Relaxed structures: CaFeOS

In CaFeOS, one O atom in 8 was replaced by N or P. All runs used one cell of 32 atoms, in which the atoms and the lattice relaxed.

CaFeOS (P63mc), spin-polarized, not the ground state, relaxed in PBEsol:
{"group": "P6_3mc", "cell": {"a": 3.725, "c": 10.886}, "sites": [["Ca", "2b", "1/3", "2/3", 0.7919], ["Fe", "2a", 0, 0, 0.0551], ["O", "2a", 0, 0, 0.2244], ["S", "2b", "1/3", "2/3", 0.4775]]}

CaFeOS (P63mc), spin-polarized, not the ground state, relaxed in r2SCAN+rVV10:
{"group": "P6_3mc", "cell": {"a": 3.742, "c": 11.036}, "sites": [["Ca", "2b", "1/3", "2/3", 0.7926], ["Fe", "2a", 0, 0, 0.0563], ["O", "2a", 0, 0, 0.2241], ["S", "2b", "1/3", "2/3", 0.4759]]}

N substituting for O in CaFeOS (P63mc), 1 in 8, spin-polarized, not the ground state, relaxed in PBEsol (doubtful):
{"group": "P3m1", "cell": {"a": 7.455, "c": 10.741}, "sites": [["Ca", "1b", "1/3", "2/3", 0.2895], ["Ca", "1c", "2/3", "1/3", 0.7876], ["Ca", "3d", 0.168, 0.336, 0.791], ["Ca", "3d", 0.3332, 0.1666, 0.29], ["Fe", "1a", 0, 0, 0.0517], ["Fe", "1a", 0, 0, 0.5566], ["Fe", "3d", 0.0099, 0.505, 0.5514], ["Fe", "3d", 0.5001, 0.0001, 0.055], ["N", "1a", 0, 0, 0.7162], ["O", "1a", 0, 0, 0.2245], ["O", "3d", 0.0001, 0.5001, 0.7221], ["O", "3d", 0.001, 0.5005, 0.2277], ["S", "1b", "1/3", "2/3", 0.9796], ["S", "1c", "2/3", "1/3", 0.4832], ["S", "3d", 0.1624, 0.3248, 0.4851], ["S", "3d", 0.3351, 0.1675, 0.9788]]}
